Relaxed structures: BiFeO3

Hydrostatic pressure was applied to BiFeO3. The atoms and the lattice relaxed at each pressure.

BiFeO3 (R3c), at 10 GPa, spin-polarized, relaxed in PBE (GPAW):
{"group": "R3c", "cell": {"a": 5.534, "c": 13.356}, "sites": [["Bi", "6a", 0, 0, 0.0086], ["Fe", "6a", 0, 0, 0.2768], ["O", "18b", 0.0192, 0.4328, 0.0459]]}

BiFeO3 (R3c), at 15 GPa, spin-polarized, relaxed in PBE (GPAW):
{"group": "R3c", "cell": {"a": 5.5, "c": 13.099}, "sites": [["Bi", "6a", 0, 0, 0.0117], ["Fe", "6a", 0, 0, 0.276], ["O", "18b", 0.0199, 0.4327, 0.0451]]}

BiFeO3 (R3c), at 20 GPa, spin-polarized, relaxed in PBE (GPAW):
{"group": "R3c", "cell": {"a": 5.47, "c": 12.876}, "sites": [["Bi", "6a", 0, 0, 0.0145], ["Fe", "6a", 0, 0, 0.2753], ["O", "18b", 0.0206, 0.4328, 0.0444]]}
